Orthorhombic HfTi2VO8 from first principles

The starting structure is that of TiO2 (P4_2/mnm), with 1/4 of the Ti replaced by V and 1/4 of the Ti replaced by Hf in one ordered arrangement.

Our DFT code relaxed the cell in PBE, with our DFT code's soft PAW datasets, plane waves to 420 eV, Gaussian smearing of 0.1 eV. That geometry also served for PBE+U (VASP; U = 3 eV on Ti d, U = 4 eV on V d). A copy was also relaxed with the machine-learned potential CHGNet 0.3.0.

Computing times, on virtual CPUs of a shared Intel Xeon (Granite Rapids) server
Method | k-points | One run
PBE (our DFT code) | 11×5×5 | 3.4 min on 1 CPU
PBE+U (VASP) | 11×5×5 | not given
r2SCAN (our DFT code) | 11×5×5 | 2.8 min on 2 CPUs
HSE06 (our DFT code) | 6×3×3 | 2.4 min on 4 CPUs
CHGNet 0.3.0 | n/a | under 1 s on 1 CPU
One run is the wall time to compute the 12-atom cell from scratch, at fixed geometry with those k-points, plus any analysis of its bands, orbitals and charges, which differs between methods.

A machine-learned potential finds that this structure, once disturbed, distorts and gains at least 6 meV per atom. Bulk HfTi2VO8 was computed with parallel spins. At its relaxed geometry under PBE, the lower of two antiparallel starts ends within 15 meV per magnetic atom, so the true order is left open. The k-mesh alone can make changes of about 3% in the density of states, so its trend here is hardly resolved.

The crystal is orthorhombic (Pmmm). Its primitive cell in POSCAR format:
HfTi2VO8
1.0
0 0 -3.0339
0 -6.6251 0
-6.622 0 0
O Ti V Hf
8 2 1 1
Direct
0.5 0 0.3018
0 0.2933 0.5
0 0.7067 0.5
0.5 0 0.6982
0.5 0.5 0.8136
0 0.8097 0
0 0.1903 0
0.5 0.5 0.1864
0 0 0.5
0 0.5 0
0.5 0 0
0.5 0.5 0.5

At 0 K, PBE finds it unstable, with imaginary vibration at the zone centre (down to 249i cm⁻¹).

Band gap (eV): PBE gives 0.00, PBE+U gives 1.48
Formation energy (eV/atom): PBE gives −2.885
Spin moment per atom (μB): PBE gives 0.08, PBE+U gives 0.08
Volume per atom (Å³): PBE gives 11.09, CHGNet 0.3.0 gives 11.09
Bulk modulus (GPa): CHGNet 0.3.0 gives 221

It has no band gap in PBE, and the states at the Fermi level are mainly V d.